Relaxed structures: InAl2Sb3

One point defect at a time was put into InAl2Sb3: Al vacancy (site 3 of 4); In vacancy (site 1 of 2); In vacancy (site 2 of 2). The perfect cell has 24 atoms. Its lattice was held, and the atoms relaxed.

InAl2Sb3 (Pm), relaxed in r2SCAN:
{"group": "Pm", "cell": {"a": 7.712, "b": 4.455, "c": 10.905, "beta": 90.0}, "sites": [["Al", "1a", 0.6714, 0, 0.6607], ["Al", "1a", 0.9983, 0, 0.0003], ["Al", "1b", 0.1624, 0.5, 0.6718], ["Al", "1b", 0.836, 0.5, 0.3328], ["In", "1a", 0.3295, 0, 0.3394], ["In", "1b", 0.5016, 0.5, 0.995], ["Sb", "1a", 0.3318, 0, 0.5987], ["Sb", "1a", 0.681, 0, 0.905], ["Sb", "1a", 0.988, 0, 0.2463], ["Sb", "1b", 0.1531, 0.5, 0.9175], ["Sb", "1b", 0.5111, 0.5, 0.253], ["Sb", "1b", 0.8357, 0.5, 0.5793]]}

InAl2Sb3 (Pm), relaxed in PBEsol:
{"group": "Pm", "cell": {"a": 7.676, "b": 4.44, "c": 10.858, "beta": 90.02}, "sites": [["Al", "1a", 0.1623, 0, 0.3283], ["Al", "1a", 0.8361, 0, 0.6672], ["Al", "1b", 0.6713, 0.5, 0.3396], ["Al", "1b", 0.9988, 0.5, 0.9995], ["In", "1a", 0.5018, 0, 0.0051], ["In", "1b", 0.3295, 0.5, 0.6605], ["Sb", "1a", 0.1534, 0, 0.0823], ["Sb", "1a", 0.5106, 0, 0.7472], ["Sb", "1a", 0.8356, 0, 0.4206], ["Sb", "1b", 0.3316, 0.5, 0.4014], ["Sb", "1b", 0.6809, 0.5, 0.0949], ["Sb", "1b", 0.9882, 0.5, 0.7534]]}

A neutral Al vacancy (site 3 of 4) in InAl2Sb3 (Pm), 24-atom cell, relaxed in r2SCAN:
23
Lattice="-7.7124 -4.4555 -0.0001 7.7124 -4.4555 0.0001 0.0002 4.4555 10.9048" pbc="T T T"
Al 0.023 -4.445 0.042
Al 0.023 -0.011 0.042
In 3.789 -6.683 0.071
Sb 0.204 -4.537 2.726
Sb 0.204 0.082 2.726
Sb 3.82 -2.228 2.767
Sb -4.449 -2.228 2.899
In -2.528 -4.34 3.622
Al 1.28 -2.228 3.583
In -2.528 -0.116 3.622
Sb -6.407 -2.228 6.3
Sb 1.295 -2.228 6.293
Sb -2.534 -4.449 6.485
Sb -2.534 -0.007 6.485
Al 2.562 -4.458 7.167
Al 2.562 0.003 7.167
Al -1.227 -2.228 7.317
Al -1.225 2.228 7.295
Sb -5.251 -0.008 9.86
Sb 2.462 0.008 9.861
Sb -1.154 -2.228 10.003
Sb -1.226 2.228 10.039
In -3.848 -2.228 10.854

A neutral Al vacancy (site 3 of 4) in InAl2Sb3 (Pm), 24-atom cell, relaxed in PBEsol:
23
Lattice="-7.6756 -4.4403 0.0015 7.6756 -4.4403 -0.0015 -0.0022 4.4403 10.8578" pbc="T T T"
In 3.748 -6.661 0.099
Al 0.023 -4.429 0.069
Al 0.023 -0.012 0.069
Sb 0.246 -4.589 2.75
Sb 0.246 0.148 2.75
Sb 3.803 -2.22 2.752
Sb -4.573 -2.22 2.931
Al 1.252 -2.22 3.544
In -2.516 -4.302 3.598
In -2.516 -0.138 3.598
Sb -6.36 -2.22 6.172
Sb 1.3 -2.22 6.252
Sb -2.512 -4.435 6.452
Sb -2.512 -0.005 6.452
Al 2.549 -4.453 7.118
Al 2.549 0.013 7.118
Al -1.208 -2.22 7.284
Al -1.19 2.22 7.261
Sb -5.231 -0.01 9.815
Sb 2.444 0.01 9.813
Sb -1.141 -2.22 9.965
Sb -1.233 2.22 10.017
In -3.828 -2.22 10.804

A neutral In vacancy (site 1 of 2) in InAl2Sb3 (Pm), 24-atom cell, relaxed in r2SCAN:
23
Lattice="-7.7124 -4.4555 -0.0001 7.7124 -4.4555 0.0001 0.0002 4.4555 10.9048" pbc="T T T"
Al 0.023 -8.836 0.066
Al 0.023 -4.531 0.066
Sb -3.949 -2.228 2.351
Sb 0.059 -4.476 2.747
Sb 0.059 0.02 2.747
Sb 3.759 -2.228 2.776
In -2.63 -4.354 3.649
Al -6.33 -2.228 3.585
Al 1.249 -2.228 3.624
In -2.63 -0.101 3.649
Sb -6.374 -2.228 6.314
Sb 1.249 -2.228 6.33
Sb -2.583 -4.45 6.517
Sb -2.583 -0.006 6.517
Al 2.524 -4.425 7.294
Al -1.269 -2.228 7.334
Al 2.524 -0.031 7.294
Al -1.226 2.228 7.265
Sb -0.906 2.228 9.945
Sb -1.277 -2.228 10.026
Sb 2.512 -0.227 9.98
Sb -5.2 0.227 9.98
In 3.712 2.228 10.856

A neutral In vacancy (site 1 of 2) in InAl2Sb3 (Pm), 24-atom cell, relaxed in PBEsol:
23
Lattice="-7.6756 -4.4403 0.0015 7.6756 -4.4403 -0.0015 -0.0022 4.4403 10.8578" pbc="T T T"
Sb -3.967 -2.22 2.21
Sb 0.074 -4.458 2.692
Sb 3.757 -2.22 2.724
Sb 0.074 0.017 2.692
In -2.61 -4.315 3.596
Al -6.309 -2.22 3.607
Al 1.254 -2.22 3.617
In -2.61 -0.125 3.596
Sb 1.261 -2.22 6.321
Sb -6.357 -2.22 6.361
Sb -2.571 -4.428 6.461
Sb -2.571 -0.012 6.461
Al 2.533 -4.403 7.313
Al -1.257 -2.22 7.316
Al 2.533 -0.037 7.313
Al -1.257 2.22 7.295
Sb -1.222 -2.22 10.003
Sb 2.608 -0.339 10.017
Sb -5.068 0.339 10.018
Sb -1.296 2.22 10.015
In 3.702 2.22 10.748
Al -7.63 -0.011 10.847
Al 0.045 0.011 10.846

A neutral In vacancy (site 2 of 2) in InAl2Sb3 (Pm), 24-atom cell, relaxed in r2SCAN:
23
Lattice="-7.7124 -4.4555 -0.0001 7.7124 -4.4555 0.0001 0.0002 4.4555 10.9048" pbc="T T T"
In -3.868 -6.64 0.075
In -3.868 -2.271 0.075
Sb 0.195 -4.455 2.661
Sb 0.028 0 2.678
Sb -3.826 -2.534 2.894
Sb 3.886 -1.921 2.894
In 5.051 -4.455 3.633
Al -6.416 -2.272 3.624
Al 1.297 -2.184 3.624
Sb -2.598 -4.455 6.345
Sb -6.47 -2.237 6.328
Sb 1.242 -2.218 6.328
Sb -2.581 0 6.485
Al 2.525 -4.455 7.189
Al 2.558 0 7.2
Al -1.31 -2.26 7.26
Al 6.402 -2.195 7.26
Sb -5.255 0 9.865
Sb 2.531 0 9.918
Sb -1.213 -2.23 9.975
Sb -1.213 2.23 9.975
Al 0.001 -4.455 10.888
Al 0.021 0 10.885

A neutral In vacancy (site 2 of 2) in InAl2Sb3 (Pm), 24-atom cell, relaxed in PBEsol:
23
Lattice="-7.6756 -4.4403 0.0015 7.6756 -4.4403 -0.0015 -0.0022 4.4403 10.8578" pbc="T T T"
Al 0.005 -4.44 0.01
In -3.841 -2.27 0.117
In 3.834 -2.171 0.115
Sb 0.023 -4.44 2.712
Sb 0.046 0 2.678
Sb -3.745 -2.622 2.933
Sb 3.931 -1.818 2.932
In 5.021 -4.44 3.592
Al -6.366 -2.229 3.583
Al 1.309 -2.211 3.582
Sb -2.596 -4.44 6.177
Sb -6.435 -2.237 6.293
Sb 1.24 -2.203 6.292
Sb -2.565 0 6.44
Al 2.513 -4.44 7.151
Al -1.314 -2.275 7.2
Al 6.361 -2.166 7.198
Al 2.566 0 7.183
Sb -5.228 0 9.832
Sb -1.219 -2.221 9.916
Sb 2.518 0 9.911
Sb -1.219 2.221 9.916
Al 7.667 0 10.846
